Computed properties of KRbNaHoF6 (P42/mmc)

This crystal was derived from Rb2NaHoF6 (Fm-3m) by replacing 50% of the Rb by K in an ordered pattern, then rearranging the Na and Ho atoms into a pattern of space group P42/mmc.

The geometry is from PBEsol (our DFT code, 420 eV cutoff) under symmetry constraints. Single-point runs followed with the hybrid HSE06 (VASP).

Computing times, on virtual CPUs of a shared AMD EPYC server
Method | k-points | One run
PBEsol (our DFT code) | 4×4×3 | 93 s on 2 CPUs
r2SCAN (VASP) | 4×4×3 | not given
B3LYP (our DFT code) | 2×2×2 | 4.4 min on 2 CPUs
HSE06 (VASP) | 2×2×2 | not given
One run is the wall time to compute the 20-atom cell from scratch, at fixed geometry with those k-points, plus any analysis of its bands, orbitals and charges, which differs between methods.

A machine-learned potential finds that this structure, once disturbed, distorts and gains at least 18 meV per atom. PBEsol: Without U the 4f levels lie too near the Fermi level. HSE06: An open 4f shell can settle in one of several states. Bulk KRbNaHoF6 (P42/mmc order) was computed with parallel spins. At its relaxed geometry under PBEsol, one antiparallel start ends about 205 meV per magnetic atom higher, and no other order was tried.

The crystal is tetragonal (P42/mmc). Its primitive cell in POSCAR format:
KRbNaHoF6
1.0
6.2392 0 0
0 -3.6022 -5.0943
0 7.2266 -5.11
F Na Ho K Rb
12 2 2 2 2
Direct
0 0 0.7445
0.5 0.5 0.2445
0 0 0.2445
0.5 0.5 0.7445
0.2602 0.2602 0.4945
0.7398 0.7398 0.9945
0.7398 0.7398 0.4945
0.2602 0.2602 0.9945
0.2602 0.7398 0.4945
0.7398 0.2602 0.9945
0.7398 0.2602 0.4945
0.2602 0.7398 0.9945
0 0 0.9945
0 0 0.4945
0.5 0.5 0.4945
0.5 0.5 0.9945
0.5 0 0.7445
0 0.5 0.2445
0.5 0 0.2445
0 0.5 0.7445

At 0 K, the machine-learned potential SevenNet-l3i5 finds it unstable, with imaginary vibration at the zone centre (down to 102i cm⁻¹). In PBEsol another ordering, of space group F-43m, lies 54 meV/atom lower.

Method | Band gap (eV) | Formation energy (eV/atom) | Spin moment per atom (μB) | Volume per atom (Å³)
PBEsol | 0.79 | −3.198 | 0.40 | 17.23
HSE06 | 6.75 | n/a | 0.40 | n/a

In PBEsol the valence edge is mainly Ho f; the conduction edge is mainly Ho f.